Crystal record: La2CuAgGe2 (P-6m2)

This crystal was built from La2PdAgGe2 (P-6m2) by replacing Pd by Cu.

The geometry is from r2SCAN (our DFT code, 500 eV cutoff) under symmetry constraints. Values from PBEsol (our DFT code) follow a separate relaxation.

Computing times, on virtual CPUs of a shared AMD EPYC server
Method | k-points | One run
r2SCAN (our DFT code) | 10×10×5 | 50 s on 1 CPU
PBEsol (our DFT code) | 10×10×5 | 25 s on 1 CPU
r2SCAN+SOC (our DFT code) | 10×10×5 | 1.8 min on 1 CPU
MS-B86bl (VASP) | 10×10×5 | not given
HISS (our DFT code) | 8×8×4 | 76 s on 4 CPUs
HSE06 (our DFT code) | 8×8×4 | 69 s on 4 CPUs
One run is the wall time to compute the 6-atom cell from scratch, at fixed geometry with those k-points, plus any analysis of its bands, orbitals and charges, which differs between methods.

The plasma energy is the unscreened one, from the bands' slopes on the Fermi surface, which was sampled on a fine grid of its own, and not on the k-mesh. It is not the plasmon's energy, which is shifted by transitions between bands. Among metals that have been measured, Drude fits to optical data mostly come within 10% of such values for simple and noble metals. They are up to about 40% lower for transition metals and their compounds, and lower still for strongly correlated ones. The mean over directions is a root mean square, and can be far from the value in any one direction: here the values in the basal plane and along c differ by a factor of up to 2.5. The product ρλ of resistivity and mean free path follows from the Fermi surface alone, which was sampled on a fine grid of its own, and not on the k-mesh. It assumes one mean free path λ for all electrons, and gives neither ρ nor λ by itself. The smaller it is, the less resistivity a thin film's or wire's surfaces add. As a guide to real films it is rough: among metals that have been measured, fits to resistivity against thickness match it for some, and are larger for most, at times tenfold. The mean over directions is a harmonic one, and can be far from the value in any one direction: here the values in the basal plane and along c differ by a factor of up to 3.9.

{"space_group": "P-6m2 (No. 187)", "abc_angstrom": [4.434, 4.434, 8.165], "angles": [90, 90, 120], "sites": [["Ge", "1d", 0.3333, 0.6667, 0.5], ["Ge", "1e", 0.6667, 0.3333, 0], ["Cu", "1c", 0.3333, 0.6667, 0], ["Ag", "1f", 0.6667, 0.3333, 0.5], ["La", "2g", 0, 0, 0.2453]]}

Property | Method and value
Formation energy (eV/atom) | r2SCAN gives −0.713, PBEsol gives −0.650
Volume per atom (Å³) | r2SCAN gives 23.17, PBEsol gives 22.29
Drude plasma energy (mean over directions), in eV | r2SCAN gives 1.87, PBEsol gives 2.13
Resistivity times mean free path, ρλ (mean over directions), in 10⁻¹⁶ Ω m² | r2SCAN gives 72.1, PBEsol gives 52.5

It has no band gap in r2SCAN. It has none in HISS or HSE06 either.

At 0 K, PBEsol finds it unstable, with imaginary vibration at the zone centre (down to 57i cm⁻¹).